Relaxed structures: AgGaO2

The amount of Cr in AgGaO2 was varied, by putting it in place of one Ga atom in cells of 28 and 16 atoms. In each cell the atoms and the lattice relaxed.

Cr substituting for Ga in AgGaO2 (R-3m), 14.3% Cr, spin-polarized, relaxed in HSE06 (VASP):
{"group": "R-3", "cell": {"a": 7.947, "c": 18.555}, "sites": [["Ag", "3a", 0, 0, 0], ["Ag", "18f", 0.0476, 0.2379, 0.6664], ["Cr", "3b", 0, 0, 0.5], ["Ga", "18f", 0.0474, 0.2378, 0.1667], ["O", "6c", 0, 0, 0.1129], ["O", "18f", 0.0477, 0.2381, 0.7794], ["O", "18f", 0.0477, 0.2383, 0.5535]]}

Cr substituting for Ga in AgGaO2 (R-3m), 14.3% Cr, spin-polarized, relaxed in PBEsol (Quantum ESPRESSO):
{"group": "R-3", "cell": {"a": 7.897, "c": 18.538}, "sites": [["Ag", "3a", 0, 0, 0], ["Ag", "18f", 0.0474, 0.2377, 0.6663], ["Cr", "3b", 0, 0, 0.5], ["Ga", "18f", 0.0476, 0.2381, 0.1667], ["O", "6c", 0, 0, 0.1123], ["O", "18f", 0.0473, 0.2363, 0.5539], ["O", "18f", 0.0477, 0.2383, 0.7789]]}

Cr substituting for Ga in AgGaO2 (R-3m), 14.3% Cr, spin-polarized, relaxed in r2SCAN (VASP):
{"group": "R-3", "cell": {"a": 7.917, "c": 18.62}, "sites": [["Ag", "3a", 0, 0, 0], ["Ag", "18f", 0.0475, 0.2379, 0.6664], ["Cr", "3b", 0, 0, 0.5], ["Ga", "18f", 0.0474, 0.2379, 0.1667], ["O", "6c", 0, 0, 0.1127], ["O", "18f", 0.0475, 0.2381, 0.7793], ["O", "18f", 0.0477, 0.2385, 0.5538]]}

Cr substituting for Ga in AgGaO2 (R-3m), 25% Cr, spin-polarized, relaxed in HSE06 (VASP):
{"group": "R-3m", "cell": {"a": 6.009, "c": 18.535}, "sites": [["Ag", "3a", 0, 0, 0], ["Ag", "9e", 0, 0.5, 0], ["Cr", "3b", 0, 0, 0.5], ["Ga", "9d", 0, 0.5, 0.5], ["O", "6c", 0, 0, 0.1128], ["O", "18h", 0.0001, 0.5001, 0.887]]}

Cr substituting for Ga in AgGaO2 (R-3m), 25% Cr, spin-polarized, relaxed in PBEsol (Quantum ESPRESSO):
{"group": "R-3m", "cell": {"a": 5.967, "c": 18.527}, "sites": [["Ag", "3b", 0, 0, 0.5], ["Ag", "9d", 0, 0.5, 0.5], ["Cr", "3a", 0, 0, 0], ["Ga", "9e", 0, 0.5, 0], ["O", "6c", 0, 0, 0.3874], ["O", "18h", 0.0024, 0.5012, 0.6126]]}

Cr substituting for Ga in AgGaO2 (R-3m), 25% Cr, spin-polarized, relaxed in r2SCAN (VASP):
{"group": "R-3m", "cell": {"a": 5.986, "c": 18.607}, "sites": [["Ag", "3b", 0, 0, 0.5], ["Ag", "9d", 0, 0.5, 0.5], ["Cr", "3a", 0, 0, 0], ["Ga", "9e", 0, 0.5, 0], ["O", "6c", 0, 0, 0.3873], ["O", "18h", 0.0004, 0.5002, 0.3872]]}
